Relaxed structures: Ca2Pt5P2

In Ca2Pt5P2, one Ca atom in 8 (16-fold site) was replaced by Y, Zr or Hf. All runs used one cell of 36 atoms, in which the atoms and the lattice relaxed.

Ca2Pt5P2 (P4/mmm), relaxed in r2SCAN:
{"group": "P4/mmm", "cell": {"a": 4.135, "c": 8.732}, "sites": [["Ca", "1a", 0, 0, 0], ["Ca", "1b", 0, 0, 0.5], ["P", "2h", 0.5, 0.5, 0.3734], ["Pt", "1c", 0.5, 0.5, 0], ["Pt", "4i", 0, 0.5, 0.2382]]}

Ca2Pt5P2 (P4/mmm), relaxed in PBEsol:
{"group": "P4/mmm", "cell": {"a": 4.101, "c": 8.698}, "sites": [["Ca", "1a", 0, 0, 0], ["Ca", "1b", 0, 0, 0.5], ["P", "2h", 0.5, 0.5, 0.3733], ["Pt", "1c", 0.5, 0.5, 0], ["Pt", "4i", 0, 0.5, 0.2369]]}

Ca2Pt5P2 (P4/mmm), relaxed in HSE06:
{"group": "P4/mmm", "cell": {"a": 4.139, "c": 8.68}, "sites": [["Ca", "1a", 0, 0, 0], ["Ca", "1b", 0, 0, 0.5], ["P", "2h", 0.5, 0.5, 0.3728], ["Pt", "1c", 0.5, 0.5, 0], ["Pt", "4i", 0, 0.5, 0.2389]]}

Y substituting for Ca (16-fold site) in Ca2Pt5P2 (P4/mmm), 1 in 8, relaxed in r2SCAN:
{"group": "I4/mmm", "cell": {"a": 8.288, "c": 17.417}, "sites": [["Ca", "2b", 0, 0, 0.5], ["Ca", "4c", 0, 0.5, 0], ["Ca", "4d", 0, 0.5, 0.25], ["Ca", "4e", 0, 0, 0.2496], ["P", "16m", 0.2498, 0.2498, 0.4365], ["Pt", "8f", 0.25, 0.25, 0.25], ["Pt", "16n", 0, 0.2493, 0.3689], ["Pt", "16n", 0, 0.25, 0.1301], ["Y", "2a", 0, 0, 0]]}

Y substituting for Ca (16-fold site) in Ca2Pt5P2 (P4/mmm), 1 in 8, relaxed in PBEsol:
{"group": "I4/mmm", "cell": {"a": 8.217, "c": 17.361}, "sites": [["Ca", "2b", 0, 0, 0.5], ["Ca", "4c", 0, 0.5, 0], ["Ca", "4d", 0, 0.5, 0.25], ["Ca", "4e", 0, 0, 0.2497], ["P", "16m", 0.2499, 0.2499, 0.4366], ["Pt", "8f", 0.25, 0.25, 0.25], ["Pt", "16n", 0, 0.2495, 0.3683], ["Pt", "16n", 0, 0.2498, 0.1309], ["Y", "2a", 0, 0, 0]]}

Y substituting for Ca (16-fold site) in Ca2Pt5P2 (P4/mmm), 1 in 8, relaxed in HSE06:
{"group": "I4/mmm", "cell": {"a": 8.298, "c": 17.298}, "sites": [["Ca", "2b", 0, 0, 0.5], ["Ca", "4c", 0, 0.5, 0], ["Ca", "4d", 0, 0.5, 0.25], ["Ca", "4e", 0, 0, 0.2494], ["P", "16m", 0.2498, 0.2498, 0.0638], ["Pt", "8f", 0.25, 0.25, 0.25], ["Pt", "16n", 0, 0.2488, 0.3691], ["Pt", "16n", 0, 0.2503, 0.1298], ["Y", "2a", 0, 0, 0]]}

Zr substituting for Ca (16-fold site) in Ca2Pt5P2 (P4/mmm), 1 in 8, relaxed in r2SCAN:
{"group": "I4/mmm", "cell": {"a": 8.286, "c": 17.349}, "sites": [["Ca", "2b", 0, 0, 0.5], ["Ca", "4c", 0, 0.5, 0], ["Ca", "4d", 0, 0.5, 0.25], ["Ca", "4e", 0, 0, 0.2489], ["P", "16m", 0.2494, 0.2494, 0.0634], ["Pt", "8f", 0.25, 0.25, 0.25], ["Pt", "16n", 0, 0.2484, 0.3688], ["Pt", "16n", 0, 0.2484, 0.128], ["Zr", "2a", 0, 0, 0]]}

Zr substituting for Ca (16-fold site) in Ca2Pt5P2 (P4/mmm), 1 in 8, relaxed in PBEsol:
{"group": "I4/mmm", "cell": {"a": 8.216, "c": 17.289}, "sites": [["Ca", "2b", 0, 0, 0.5], ["Ca", "4c", 0, 0.5, 0], ["Ca", "4d", 0, 0.5, 0.25], ["Ca", "4e", 0, 0, 0.2492], ["P", "16m", 0.2494, 0.2494, 0.0633], ["Pt", "8f", 0.25, 0.25, 0.25], ["Pt", "16n", 0, 0.2484, 0.129], ["Pt", "16n", 0, 0.2487, 0.3683], ["Zr", "2a", 0, 0, 0]]}

Zr substituting for Ca (16-fold site) in Ca2Pt5P2 (P4/mmm), 1 in 8, relaxed in HSE06:
{"group": "I4/mmm", "cell": {"a": 8.301, "c": 17.211}, "sites": [["Ca", "2b", 0, 0, 0.5], ["Ca", "4c", 0, 0.5, 0], ["Ca", "4d", 0, 0.5, 0.25], ["Ca", "4e", 0, 0, 0.2485], ["P", "16m", 0.2488, 0.2488, 0.0638], ["Pt", "8f", 0.25, 0.25, 0.25], ["Pt", "16n", 0, 0.2475, 0.369], ["Pt", "16n", 0, 0.2491, 0.1278], ["Zr", "2a", 0, 0, 0]]}

Hf substituting for Ca (16-fold site) in Ca2Pt5P2 (P4/mmm), 1 in 8, relaxed in r2SCAN:
{"group": "I4/mmm", "cell": {"a": 8.304, "c": 17.276}, "sites": [["Ca", "2b", 0, 0, 0.5], ["Ca", "4c", 0, 0.5, 0], ["Ca", "4d", 0, 0.5, 0.25], ["Ca", "4e", 0, 0, 0.2492], ["Hf", "2a", 0, 0, 0], ["P", "16m", 0.2494, 0.2494, 0.4364], ["Pt", "8f", 0.25, 0.25, 0.25], ["Pt", "16n", 0, 0.2461, 0.1271], ["Pt", "16n", 0, 0.2492, 0.3688]]}

Hf substituting for Ca (16-fold site) in Ca2Pt5P2 (P4/mmm), 1 in 8, relaxed in PBEsol:
{"group": "I4/mmm", "cell": {"a": 8.228, "c": 17.239}, "sites": [["Ca", "2b", 0, 0, 0.5], ["Ca", "4c", 0, 0.5, 0], ["Ca", "4d", 0, 0.5, 0.25], ["Ca", "4e", 0, 0, 0.2494], ["Hf", "2a", 0, 0, 0], ["P", "16m", 0.2496, 0.2496, 0.4366], ["Pt", "8f", 0.25, 0.25, 0.25], ["Pt", "16n", 0, 0.2467, 0.1282], ["Pt", "16n", 0, 0.2494, 0.3682]]}

Hf substituting for Ca (16-fold site) in Ca2Pt5P2 (P4/mmm), 1 in 8, relaxed in HSE06:
{"group": "I4/mmm", "cell": {"a": 8.329, "c": 17.119}, "sites": [["Ca", "2b", 0, 0, 0.5], ["Ca", "4c", 0, 0.5, 0], ["Ca", "4d", 0, 0.5, 0.25], ["Ca", "4e", 0, 0, 0.2489], ["Hf", "2a", 0, 0, 0], ["P", "16m", 0.2498, 0.2498, 0.4357], ["Pt", "8f", 0.25, 0.25, 0.25], ["Pt", "16n", 0, 0.2466, 0.1269], ["Pt", "16n", 0, 0.2483, 0.3689]]}
